Relaxed structures: Y3Se2

Films of Y3Se2 with (10-11) faces were cut to different thicknesses. Each has the bulk's composition, and bare surfaces. The in-plane lattice was held at the bulk's, and all atoms relaxed.

Y3Se2 (R-3c), relaxed in r2SCAN+D3(BJ)-ATM:
{"group": "R-3c", "cell": {"a": 6.889, "c": 19.709}, "sites": [["Se", "12c", 0, 0, 0.1631], ["Y", "18e", 0, 0.3313, 0.25]]}

The (10-11) surface of Y3Se2 (R-3c), 5.7 Å film, relaxed in r2SCAN:
10
Lattice="7.7107 0.01 0 -3.1098 6.1776 0 0 0 17.7564" pbc="T T F"
Se 1.105 0.974 6.61
Y 0.225 5.56 6.787
Se 2.835 5.051 7.615
Y 6.388 1.824 7.765
Y 2.406 2.389 8.709
Y -2.396 5.36 9.047
Y 1.333 5.934 9.991
Se 4.886 2.707 10.141
Y -0.215 2.188 10.97
Se 2.015 0.596 11.146

The (10-11) surface of Y3Se2 (R-3c), 5.7 Å film, relaxed in PBEsol:
10
Lattice="7.6034 -0.0008 0 -3.0751 6.1088 0 0 0 17.7564" pbc="T T F"
Se 1.082 0.921 6.648
Y 0.209 5.45 6.831
Se 2.796 5.011 7.629
Y 6.275 1.791 7.759
Y 2.388 2.368 8.698
Y -2.389 5.289 9.058
Y 1.327 5.865 9.998
Se 4.807 2.644 10.127
Y -0.21 2.207 10.925
Se 1.992 0.627 11.109

The (10-11) surface of Y3Se2 (R-3c), 5.7 Å film, relaxed in r2SCAN+D3(BJ)-ATM:
10
Lattice="7.6797 0.0098 0 -3.0975 6.1532 0 0 0 17.7564" pbc="T T F"
Se 1.099 0.978 6.606
Y 0.22 5.527 6.785
Se 2.826 5.03 7.611
Y 6.358 1.827 7.767
Y 2.396 2.379 8.711
Y -2.386 5.339 9.046
Y 1.332 5.9 9.99
Se 4.863 2.697 10.146
Y -0.21 2.19 10.972
Se 2.008 0.586 11.15

The (10-11) surface of Y3Se2 (R-3c), 8.5 Å film, relaxed in r2SCAN:
15
Lattice="7.7107 0.01 0 -3.1098 6.1776 0 0 0 20.5901" pbc="T T F"
Se 1.084 0.675 6.62
Y 0.239 5.397 6.923
Y 6.376 1.74 7.564
Se 2.813 5.104 7.827
Y 2.392 2.389 8.426
Y -2.394 5.31 9.314
Se 4.923 2.567 9.719
Y 1.375 5.955 10.295
Se 1.983 1.088 10.872
Y -0.462 2.411 11.276
Y 3.634 3.014 12.164
Se 1.203 4.293 12.763
Y -1.328 5.605 13.026
Y 5.61 0.358 13.667
Se 5.79 3.044 13.97

The (10-11) surface of Y3Se2 (R-3c), 8.5 Å film, relaxed in PBEsol:
15
Lattice="7.6034 -0.0008 0 -3.0751 6.1088 0 0 0 20.5901" pbc="T T F"
Se 1.073 0.675 6.682
Y 0.228 5.322 6.965
Y 6.296 1.757 7.605
Se 2.783 5.083 7.835
Y 2.393 2.399 8.454
Y -2.378 5.218 9.282
Se 4.877 2.498 9.77
Y 1.367 5.845 10.295
Se 1.964 1.031 10.82
Y -0.427 2.372 11.309
Y 3.524 2.968 12.136
Se 1.135 4.253 12.755
Y -1.361 5.56 12.985
Y 5.54 0.34 13.625
Se 5.695 3.001 13.908

The (10-11) surface of Y3Se2 (R-3c), 8.5 Å film, relaxed in r2SCAN+D3(BJ)-ATM:
15
Lattice="7.6797 0.0098 0 -3.0975 6.1532 0 0 0 20.5901" pbc="T T F"
Se 1.082 0.681 6.621
Y 0.238 5.371 6.922
Y 6.352 1.747 7.562
Se 2.807 5.09 7.824
Y 2.379 2.387 8.437
Y -2.384 5.282 9.31
Se 4.907 2.547 9.721
Y 1.377 5.916 10.295
Se 1.981 1.074 10.869
Y -0.455 2.396 11.28
Y 3.616 3.009 12.153
Se 1.189 4.275 12.766
Y -1.334 5.59 13.028
Y 5.591 0.353 13.668
Se 5.758 3.035 13.969

The (10-11) surface of Y3Se2 (R-3c), 11.3 Å film, relaxed in r2SCAN:
20
Lattice="7.7107 0.01 0 -3.1098 6.1776 0 0 0 23.4238" pbc="T T F"
Se 1.096 0.934 6.559
Y 0.195 5.524 6.802
Y 6.399 1.908 7.642
Se 2.805 5.173 7.608
Y 2.421 2.481 8.51
Y -2.45 5.416 9.097
Se 4.937 2.695 9.881
Y 1.479 5.961 10.105
Se 2.11 0.934 10.919
Y -0.295 2.285 11.162
Y 3.42 3.159 12.262
Se 1.015 4.51 12.504
Y -1.464 5.661 13.319
Se 5.898 2.76 13.543
Y 5.575 0.028 14.327
Y 0.704 2.964 14.913
Se 0.32 0.272 15.816
Y 4.437 3.547 15.782
Y -0.18 6.098 16.622
Se 2.029 4.511 16.865

The (10-11) surface of Y3Se2 (R-3c), 11.3 Å film, relaxed in PBEsol:
20
Lattice="7.6034 -0.0008 0 -3.0751 6.1088 0 0 0 23.4238" pbc="T T F"
Se 1.06 0.818 6.656
Y 0.18 5.382 6.921
Y 6.275 1.838 7.669
Se 2.763 5.101 7.704
Y 2.365 2.434 8.536
Y -2.44 5.327 9.195
Se 4.845 2.62 9.874
Y 1.443 5.908 10.174
Se 2.048 0.945 10.92
Y -0.335 2.305 11.174
Y 3.409 3.07 12.25
Se 1.026 4.431 12.504
Y -1.445 5.576 13.25
Se 5.832 2.755 13.55
Y 5.514 0.049 14.229
Y 0.708 2.942 14.888
Se 0.31 0.275 15.72
Y 4.403 3.537 15.755
Y -0.182 6.103 16.503
Se 2.014 4.558 16.768

The (10-11) surface of Y3Se2 (R-3c), 11.3 Å film, relaxed in r2SCAN+D3(BJ)-ATM:
20
Lattice="7.6797 0.0098 0 -3.0975 6.1532 0 0 0 23.4238" pbc="T T F"
Se 1.092 0.932 6.566
Y 0.196 5.496 6.812
Y 6.37 1.904 7.649
Se 2.801 5.151 7.618
Y 2.409 2.471 8.521
Y -2.436 5.394 9.109
Se 4.917 2.684 9.886
Y 1.481 5.937 10.112
Se 2.104 0.929 10.923
Y -0.295 2.278 11.163
Y 3.407 3.145 12.26
Se 1.008 4.494 12.501
Y -1.466 5.639 13.312
Se 5.874 2.749 13.538
Y 5.548 0.029 14.315
Y 0.703 2.952 14.902
Se 0.312 0.272 15.806
Y 4.422 3.529 15.775
Y -0.181 6.08 16.612
Se 2.02 4.491 16.858
